Relaxed structures: Ag2CuIn4

Films of Ag2CuIn4 with (110) faces were cut to different thicknesses. Each has the bulk's composition, and bare surfaces. Indices refer to the conventional cell of the ordered crystal (C2/m). The in-plane lattice was held at the bulk's, and all atoms relaxed.

The (110) surface of Ag2CuIn4 (C2/m), 4.1 Å film, relaxed in r2SCAN:
7
Lattice="5.7526 0.0069 0 -2.059 6.2821 0 0 0 16.6398" pbc="T T F"
In 3.824 0.401 6.781
Ag 1.038 3.858 7.405
In 3.995 3.387 7.705
Cu 0.002 1.522 8.32
In -0.298 5.945 8.934
Ag 2.659 5.475 9.234
In 1.932 2.65 9.859

The (110) surface of Ag2CuIn4 (C2/m), 4.1 Å film, relaxed in PBEsol:
7
Lattice="5.7078 -0.0003 0 -2.0508 6.22 0 0 0 16.6398" pbc="T T F"
In 3.776 0.381 6.803
Ag 1.013 3.828 7.411
In 3.95 3.358 7.64
Cu 0 1.506 8.32
In -0.293 5.874 9
Ag 2.644 5.404 9.228
In 1.932 2.632 9.836

The (110) surface of Ag2CuIn4 (C2/m), 8.1 Å film, relaxed in r2SCAN:
14
Lattice="5.7526 0.0069 0 -2.059 6.2821 0 0 0 20.6981" pbc="T T F"
In 3.743 0.452 6.741
Ag 1.015 3.937 7.501
In 3.869 3.414 7.566
Cu -0.049 1.636 8.319
In -0.319 6.066 8.985
Ag 2.701 5.499 9.21
In 1.538 2.851 10.134
In 4.22 1.722 10.564
Ag 0.998 5.356 11.488
In 4.018 4.788 11.713
Cu 0.054 2.93 12.379
In 1.889 1.158 13.132
Ag 4.744 0.636 13.197
In 2.015 4.12 13.957

The (110) surface of Ag2CuIn4 (C2/m), 8.1 Å film, relaxed in PBEsol:
14
Lattice="5.7078 -0.0003 0 -2.0508 6.22 0 0 0 20.6981" pbc="T T F"
In 3.75 0.403 6.745
Ag 0.995 3.887 7.523
In 3.819 3.344 7.61
Cu -0.031 1.597 8.304
In -0.303 6.002 8.992
Ag 2.68 5.43 9.221
In 1.507 2.821 10.149
In 4.201 1.698 10.549
Ag 0.977 5.308 11.477
In 3.96 4.736 11.706
Cu 0.031 2.921 12.394
In 1.889 1.174 13.088
Ag 4.713 0.632 13.175
In 1.957 4.115 13.954

The (110) surface of Ag2CuIn4 (C2/m), 12.2 Å film, relaxed in r2SCAN:
21
Lattice="5.7526 0.0069 0 -2.059 6.2821 0 0 0 24.7564" pbc="T T F"
In 4.061 0.319 6.654
Ag 1.078 3.949 7.479
In 3.924 3.422 7.607
Cu -0.015 1.656 8.308
In -0.23 6.152 8.852
Ag 2.763 5.511 9.26
In 1.514 2.892 10.138
In 4.24 1.754 10.541
Ag 1.011 5.428 11.498
In 3.964 4.86 11.744
Cu 0.004 3.044 12.378
In 1.796 1.234 13.012
Ag 4.749 0.666 13.259
In 1.52 4.341 14.215
In 4.246 3.203 14.618
Ag 2.996 0.584 15.497
In -1.822 6.218 15.904
Cu 0.022 4.432 16.448
In 1.835 2.672 17.15
Ag 4.682 2.146 17.278
In 1.698 5.776 18.103

The (110) surface of Ag2CuIn4 (C2/m), 12.2 Å film, relaxed in PBEsol:
21
Lattice="5.7078 -0.0003 0 -2.0508 6.22 0 0 0 24.7564" pbc="T T F"
In 3.973 0.271 6.696
Ag 1.043 3.867 7.495
In 3.867 3.332 7.636
Cu -0.007 1.586 8.311
In -0.234 6.036 8.924
Ag 2.723 5.416 9.268
In 1.494 2.847 10.142
In 4.215 1.71 10.542
Ag 1.003 5.352 11.517
In 3.913 4.803 11.753
Cu 0 3.012 12.378
In 1.795 1.221 13.003
Ag 4.705 0.672 13.239
In 1.493 4.315 14.214
In 4.213 3.178 14.615
Ag 2.984 0.608 15.488
In -1.817 6.209 15.833
Cu 0.007 4.439 16.446
In 1.84 2.693 17.121
Ag 4.665 2.158 17.261
In 1.734 5.753 18.061
